Crystal record: K3Ag5F8 (Amm2)

K3Ag5F8 was modelled from AgF (P63/mmc) by replacing 37.5% of the Ag by K in an ordered pattern.

Method
We optimised the atoms and lattice with plane-wave r2SCAN in VASP, keeping the symmetry. For comparison we relaxed it with the hybrid HSE06 (VASP) and PBEsol (VASP).

Computing times, on virtual CPUs of a shared Intel Xeon server
Method | k-points | One run
r2SCAN (VASP) | 6×6×5 | 4.5 min on 12 CPUs
PBEsol (VASP) | 6×6×5 | 3.7 min on 6 CPUs
HSE06 (VASP) | 2×2×2 | 7.7 min on 16 CPUs
One run is the wall time to compute the 16-atom cell from scratch, at fixed geometry with those k-points, plus any analysis of its bands, orbitals and charges, which differs between methods. Semilocal runs correct the energies, forces and stresses of HSE06 (VASP) for a coarse k-mesh, and a single run's time leaves them out.

The cell's proportions changed by 25% as it relaxed. A machine-learned potential finds that this structure, once disturbed, distorts and gains at least 21 meV per atom. The HSE06 k-mesh is coarse, which can put its gap about 0.1 eV off.

Properties
Method | Band gap (eV) | Formation energy (eV/atom) | Volume per atom (Å³) | Harmonic-mean electron mass (m_e)
r2SCAN | 1.27 | −1.789 | 15.82 | 0.469
HSE06 | 2.80 | −1.696 | 16.60 | n/a
PBEsol | 0.65 | −1.520 | 15.58 | 0.433

In r2SCAN the gap is direct in this ordered cell; the valence edge is mainly Ag d and F p; the conduction edge is mainly Ag s.

Stability
At 0 K, the machine-learned potential PET-MAD-S 1.6 finds it unstable, with imaginary vibration at the zone centre (down to 62i cm⁻¹).

Structure
{"space_group": "Amm2 (No. 38)", "abc_angstrom": [6.202, 6.764, 12.071], "angles": [90, 90, 90], "sites": [["F", "8f", 0.2536, 0.2535, 0.2473], ["F", "4c", 0.2563, 0, 0.5057], ["F", "4c", 0.246, 0, 0.9986], ["K", "2b", 0.5, 0, 0.161], ["Ag", "2b", 0.5, 0, 0.6695], ["Ag", "4e", 0.5, 0.2544, 0.4124], ["Ag", "4d", 0, 0.2512, 0.0879], ["K", "2a", 0, 0, 0.3379], ["K", "2a", 0, 0, 0.833]]}